Computed properties of Sr2PdAu5Ga2 (P4mm)

Sr2PdAu5Ga2 was modelled from SrAu3Ge (P4/nmm) by replacing Ge by Ga, then replacing 16.7% of the Au by Pd in an ordered pattern.

How was it computed?
Structure relaxed by r2SCAN in the program VASP. Relaxed separately: PBEsol (VASP) and the machine-learned potential MACE-MPA-0.

Computing times, on virtual CPUs of a shared AMD EPYC server
Method | k-points | One run
r2SCAN (VASP) | 6×6×6 | 3.4 min on 2 CPUs
PBEsol (VASP) | 6×6×6 | 4 min on 1 CPU
v2-sregTM (VASP) | 6×6×6 | 2.7 min on 2 CPUs
MACE-MPA-0 | n/a | under 1 s on 1 CPU
One run is the wall time to compute the 10-atom cell from scratch, at fixed geometry with those k-points, plus any analysis of its bands, orbitals and charges, which differs between methods.

A machine-learned potential finds that this structure, once disturbed, distorts and gains at least 6 meV per atom. Optical values are for the mean permittivity over polarisations, from direct transitions, broadened by 0.1 eV or more, and lack excitons, local fields and phonons. They have a k-mesh of their own (8×8×8), which can leave them a few per cent off. Free electrons have Gaussian fillings of 0.2 eV here, and an assumed damping of 0.1 eV. In tests on known metals, the reflectance of orange or red light was typically 5 points off, but up to 30 in coloured ones such as copper and gold. In tests on known crystals, the index and extinction at 193 nm were typically 0.1 off, and at times 0.6. The density of states is a broadened average over interpolated bands, and can be 20% or more from the value at the Fermi level itself.

What does the calculation predict?
Property | r2SCAN | PBEsol | MACE-MPA-0
Formation energy (eV/atom) | −0.622 | −0.548 | −0.578
Volume per atom (Å³) | 21.93 | 21.28 | 22.79
Reflectance at 589 nm (%) | 65.8 | 69.3 | n/a
Refractive index at 589 nm | 2.09 | 1.70 | n/a
Extinction coefficient at 193 nm | 1.50 | 1.59 | n/a
Density of states within 0.4 eV of E_F (states/eV per atom) | 0.35 | 0.37 | n/a

It has no band gap in r2SCAN.

What is known of its stability?
At 0 K, MACE-MPA-0 finds a vibration that is very soft or unstable.

Where are the atoms?
The crystal is tetragonal (P4mm). Its primitive cell in POSCAR format:
Sr2PdAu5Ga2
1.0
6.4216 0 0
0 6.4216 0
0 0 5.3169
Ga Sr Pd Au
2 2 1 5
Direct
0.5 0 0.7393
0 0.5 0.2735
0 0 0.0043
0.5 0.5 0.0043
0.5 0 0.1902
0 0.5 0.8116
0.2529 0.7529 0.4942
0.7471 0.7529 0.4942
0.7471 0.2471 0.4942
0.2529 0.2471 0.4942